Relaxed structures: Ta2PdSe6

A uniaxial stress strained a sheet of Ta2PdSe6 in its plane, at right angles to a shortest lattice vector. Positive strain is tensile. The atoms and the rest of the lattice relaxed, so that the only stress is the imposed one.

A sheet of Ta2PdSe6, -1.6% uniaxial strain in its plane, at right angles to a shortest lattice vector, relaxed in PBEsol (VASP):
9
Lattice="9.2242 -1.6772 0 0 3.3544 0 0 0 16.8712" pbc="T T F"
Se 1.442 0 6.461
Se 7.233 1.677 7.029
Se 4.492 0 7.087
Ta 2.701 1.677 7.988
Pd 0 0 8.436
Ta 6.523 0 8.883
Se 1.991 0 9.842
Se 4.732 1.677 9.784
Se 7.782 1.677 10.41

A sheet of Ta2PdSe6, -0.8% uniaxial strain in its plane, at right angles to a shortest lattice vector, relaxed in PBEsol (VASP):
9
Lattice="9.2992 -1.6755 0 0 3.351 0 0 0 16.8712" pbc="T T F"
Se 1.46 0 6.471
Se 7.298 1.676 7.035
Se 4.527 0 7.088
Ta 2.731 1.676 7.989
Pd 0 0 8.436
Ta 6.568 0 8.882
Se 2.001 0 9.836
Se 4.773 1.676 9.784
Se 7.839 1.676 10.4

A sheet of Ta2PdSe6, +0.8% uniaxial strain in its plane, at right angles to a shortest lattice vector, relaxed in PBEsol (VASP):
9
Lattice="9.4492 -1.672 0 0 3.344 0 0 0 16.8712" pbc="T T F"
Se 1.497 0 6.492
Se 7.427 1.672 7.046
Se 4.595 0 7.088
Ta 2.792 1.672 7.991
Pd 0 0 8.436
Ta 6.657 0 8.88
Se 2.022 0 9.825
Se 4.854 1.672 9.783
Se 7.953 1.672 10.38

A sheet of Ta2PdSe6, +1.6% uniaxial strain in its plane, at right angles to a shortest lattice vector, relaxed in PBEsol (VASP):
9
Lattice="9.5242 -1.6704 0 0 3.3409 0 0 0 16.8712" pbc="T T F"
Se 1.515 0 6.502
Se 4.628 0 7.089
Se 7.492 1.67 7.05
Ta 2.821 1.67 7.993
Pd 0 0 8.436
Ta 6.703 0 8.878
Se 2.032 0 9.821
Se 4.896 1.67 9.782
Se 8.01 1.67 10.37

A sheet of Ta2PdSe6, +1.6% uniaxial strain in its plane, at right angles to a shortest lattice vector, other dimensions held, relaxed in PBEsol (VASP):
9
Lattice="9.5242 -1.6738 0 0 3.3476 0 0 0 16.8712" pbc="T T F"
Se 1.516 0 6.503
Se 4.627 0 7.09
Se 7.491 1.674 7.052
Ta 2.822 1.674 7.993
Pd 0 0 8.436
Ta 6.702 0 8.878
Se 2.033 0 9.82
Se 4.897 1.674 9.781
Se 8.008 1.674 10.368
